Relaxed structures: CoV

In CoV, every V atom was replaced by Nb or Ta. Each began in the structure of CoV, and the atoms and the lattice relaxed within its symmetry.

CoV (Pm-3m), spin-polarized, relaxed in r2SCAN (VASP):
{"group": "Pm-3m", "cell": {"a": 2.889}, "sites": [["Co", "1b", 0.5, 0.5, 0.5], ["V", "1a", 0, 0, 0]]}

CoV (Pm-3m), spin-polarized, relaxed in MS1 (VASP):
{"group": "Pm-3m", "cell": {"a": 2.891}, "sites": [["Co", "1b", 0.5, 0.5, 0.5], ["V", "1a", 0, 0, 0]]}

CoNb (Pm-3m), spin-polarized, relaxed in r2SCAN (VASP):
{"group": "Pm-3m", "cell": {"a": 3.079}, "sites": [["Co", "1b", 0.5, 0.5, 0.5], ["Nb", "1a", 0, 0, 0]]}

CoNb (Pm-3m), spin-polarized, relaxed in MS1 (VASP):
{"group": "Pm-3m", "cell": {"a": 3.076}, "sites": [["Co", "1b", 0.5, 0.5, 0.5], ["Nb", "1a", 0, 0, 0]]}

CoTa (Pm-3m), spin-polarized, not the ground state, relaxed in MS1 (VASP):
{"group": "Pm-3m", "cell": {"a": 3.06}, "sites": [["Co", "1b", 0.5, 0.5, 0.5], ["Ta", "1a", 0, 0, 0]]}

CoNb (Pm-3m), held on the lattice of CoV, spin-polarized, relaxed in r2SCAN (VASP):
{"group": "Pm-3m", "cell": {"a": 2.889}, "sites": [["Co", "1b", 0.5, 0.5, 0.5], ["Nb", "1a", 0, 0, 0]]}

CoNb (Pm-3m), held on the lattice of CoV, spin-polarized, relaxed in PBEsol (VASP):
{"group": "Pm-3m", "cell": {"a": 2.857}, "sites": [["Co", "1b", 0.5, 0.5, 0.5], ["Nb", "1a", 0, 0, 0]]}

CoNb (Pm-3m), held on the lattice of CoV, spin-polarized, relaxed in MS1 (VASP):
{"group": "Pm-3m", "cell": {"a": 2.891}, "sites": [["Co", "1b", 0.5, 0.5, 0.5], ["Nb", "1a", 0, 0, 0]]}
